Relaxed structures: Y4SnPTe2

One point defect at a time was put into Y4SnPTe2: P vacancy; Sn vacancy; P-on-Te antisite (site 2 of 2). The perfect cell has 32 atoms. Its lattice was held, and the atoms relaxed.

Y4SnPTe2 (P2/m), relaxed in r2SCAN:
{"group": "P2/m", "cell": {"a": 7.418, "b": 4.267, "c": 7.516, "beta": 109.15}, "sites": [["P", "1e", 0.5, 0.5, 0], ["Sn", "1a", 0, 0, 0], ["Te", "1f", 0, 0.5, 0.5], ["Te", "1g", 0.5, 0, 0.5], ["Y", "2m", 0.2703, 0, 0.781], ["Y", "2n", 0.2536, 0.5, 0.2276]]}

A neutral P vacancy in Y4SnPTe2 (P2/m), 32-atom cell, relaxed in r2SCAN:
{"group": "C2/m", "cell": {"a": 14.837, "b": 17.067, "c": 8.657, "beta": 124.9}, "sites": [["P", "2b", 0, 0.5, 0], ["P", "4g", 0, 0.2508, 0], ["Sn", "8j", 0.2486, 0.1245, 0.0001], ["Te", "2c", 0, 0, 0.5], ["Te", "2d", 0, 0.5, 0.5], ["Te", "4h", 0, 0.2529, 0.5], ["Te", "8j", 0.2493, 0.1248, 0.4992], ["Y", "4i", 0.2367, 0.5, 0.2269], ["Y", "4i", 0.2488, 0, 0.2403], ["Y", "8j", 0.0048, 0.3766, 0.7831], ["Y", "8j", 0.0051, 0.1331, 0.7711], ["Y", "8j", 0.2349, 0.2505, 0.2259]]}

A neutral P vacancy in Y4SnPTe2 (P2/m), 32-atom cell, relaxed in PBEsol:
{"group": "C2/m", "cell": {"a": 14.643, "b": 16.792, "c": 8.541, "beta": 125.01}, "sites": [["P", "2b", 0, 0.5, 0], ["P", "4g", 0, 0.2508, 0], ["Sn", "8j", 0.2489, 0.1245, 0.0002], ["Te", "2c", 0, 0, 0.5], ["Te", "2d", 0, 0.5, 0.5], ["Te", "4h", 0, 0.253, 0.5], ["Te", "8j", 0.2494, 0.1249, 0.4994], ["Y", "4i", 0.2367, 0.5, 0.2298], ["Y", "4i", 0.249, 0, 0.243], ["Y", "8j", 0.0035, 0.3766, 0.7814], ["Y", "8j", 0.004, 0.1329, 0.7698], ["Y", "8j", 0.2351, 0.2504, 0.2287]]}

A neutral Sn vacancy in Y4SnPTe2 (P2/m), 32-atom cell, relaxed in r2SCAN:
{"group": "C2/m", "cell": {"a": 14.837, "b": 17.067, "c": 8.657, "beta": 124.9}, "sites": [["P", "8j", 0.25, 0.125, 0.0017], ["Sn", "2b", 0, 0.5, 0], ["Sn", "4g", 0, 0.2478, 0], ["Te", "2c", 0, 0, 0.5], ["Te", "2d", 0, 0.5, 0.5], ["Te", "4h", 0, 0.2463, 0.5], ["Te", "8j", 0.2471, 0.1234, 0.4951], ["Y", "4i", 0.2438, 0, 0.2143], ["Y", "4i", 0.2453, 0.5, 0.2155], ["Y", "8j", 0.0131, 0.3744, 0.771], ["Y", "8j", 0.0159, 0.1228, 0.7773], ["Y", "8j", 0.245, 0.2498, 0.2183]]}

A neutral Sn vacancy in Y4SnPTe2 (P2/m), 32-atom cell, relaxed in PBEsol:
{"group": "C2/m", "cell": {"a": 14.643, "b": 16.792, "c": 8.541, "beta": 125.01}, "sites": [["P", "8j", 0.2494, 0.1248, 0.0013], ["Sn", "2b", 0, 0.5, 0], ["Sn", "4g", 0, 0.2487, 0], ["Te", "2c", 0, 0, 0.5], ["Te", "2d", 0, 0.5, 0.5], ["Te", "4h", 0, 0.2456, 0.5], ["Te", "8j", 0.248, 0.1237, 0.4966], ["Y", "4i", 0.2443, 0, 0.2165], ["Y", "4i", 0.2464, 0.5, 0.2173], ["Y", "8j", 0.0132, 0.3745, 0.768], ["Y", "8j", 0.0146, 0.1228, 0.7759], ["Y", "8j", 0.2462, 0.2498, 0.2197]]}

A neutral P-on-Te antisite (site 2 of 2) in Y4SnPTe2 (P2/m), 32-atom cell, relaxed in r2SCAN:
{"group": "C2/m", "cell": {"a": 14.837, "b": 17.067, "c": 8.657, "beta": 124.9}, "sites": [["P", "2c", 0, 0, 0.5], ["P", "8j", 0.2493, 0.1249, 0.9965], ["Sn", "2a", 0, 0, 0], ["Sn", "2b", 0, 0.5, 0], ["Sn", "4g", 0, 0.243, 0], ["Te", "2d", 0, 0.5, 0.5], ["Te", "4h", 0, 0.2504, 0.5], ["Te", "8j", 0.2486, 0.3747, 0.4998], ["Y", "4i", 0.2432, 0, 0.7632], ["Y", "4i", 0.2443, 0, 0.2157], ["Y", "8j", 0.0103, 0.1171, 0.7526], ["Y", "8j", 0.0134, 0.3733, 0.7776], ["Y", "8j", 0.2437, 0.2489, 0.2176]]}

A neutral P-on-Te antisite (site 2 of 2) in Y4SnPTe2 (P2/m), 32-atom cell, relaxed in PBEsol:
{"group": "C2/m", "cell": {"a": 14.643, "b": 16.792, "c": 8.541, "beta": 125.01}, "sites": [["P", "2c", 0, 0, 0.5], ["P", "8j", 0.2492, 0.1248, 0.9966], ["Sn", "2a", 0, 0, 0], ["Sn", "2b", 0, 0.5, 0], ["Sn", "4g", 0, 0.2422, 0], ["Te", "2d", 0, 0.5, 0.5], ["Te", "4h", 0, 0.2503, 0.5], ["Te", "8j", 0.2485, 0.3746, 0.4998], ["Y", "4i", 0.2424, 0, 0.762], ["Y", "4i", 0.2457, 0, 0.2172], ["Y", "8j", 0.0101, 0.1171, 0.7499], ["Y", "8j", 0.0134, 0.3731, 0.7752], ["Y", "8j", 0.2452, 0.2491, 0.2192]]}
